Crystal record: Zr4TiSe5 (C2/m)

Zr4TiSe5 was derived from TiO (C2/m) by replacing 80% of the Ti by Zr in an ordered pattern, then replacing O by Se.

Structure relaxed by r2SCAN in the program VASP. Relaxed separately: PBEsol (Quantum ESPRESSO), the machine-learned potential SevenNet-0 and mBEEF (VASP).

Computing times, on virtual CPUs of a shared Intel Xeon server
Method | k-points | One run
r2SCAN (VASP) | 7×7×5 | not given
r2SCAN (GPAW) | 7×7×5 | 15 min on 8 CPUs
PBEsol (Quantum ESPRESSO) | 7×7×5 | not given
LAK (VASP) | 7×7×5 | not given
mBEEF (VASP) | 7×7×5 | not given
SevenNet-0 | n/a | under 1 s on 1 CPU
One run is the wall time to compute the 10-atom cell from scratch, at fixed geometry with those k-points, plus any analysis of its bands, orbitals and charges, which differs between methods.

mBEEF is a meta-GGA that was fitted to molecules, solids and adsorption together. The density of states is a broadened average over interpolated bands, and can be 20% or more from the value at the Fermi level itself.

data_Zr4TiSe5
_symmetry_space_group_name_H-M 'C2/m'
_symmetry_Int_Tables_number 12
_cell_length_a 11.584
_cell_length_b 5.31
_cell_length_c 7.401
_cell_angle_alpha 90
_cell_angle_beta 109.35
_cell_angle_gamma 90
loop_
_atom_site_label
_atom_site_fract_x
_atom_site_fract_y
_atom_site_fract_z
Se1 0 0.5 0.5
Se2 0.1667 0 0.3399
Se3 0.1506 0 0.807
Ti1 0 0 0
Zr1 0.6331 0 0.2572
Zr2 0.3331 0 0.1526

Property | Method and value
Formation energy (eV/atom) | r2SCAN gives −1.254, PBEsol gives −1.156, SevenNet-0 gives −1.107, mBEEF gives −1.109
Volume per atom (Å³) | r2SCAN gives 21.48, PBEsol gives 20.43, SevenNet-0 gives 21.35, mBEEF gives 21.46
Bulk modulus (GPa) | SevenNet-0 gives 79
Density of states at E_F (states/eV per atom) | r2SCAN gives 0.50, PBEsol gives 0.54, mBEEF gives 0.50

It has no band gap in r2SCAN, and the states at the Fermi level are mainly Zr d and Ti d.

At 0 K, SevenNet-0 finds no imaginary vibration in a supercell of 80 atoms.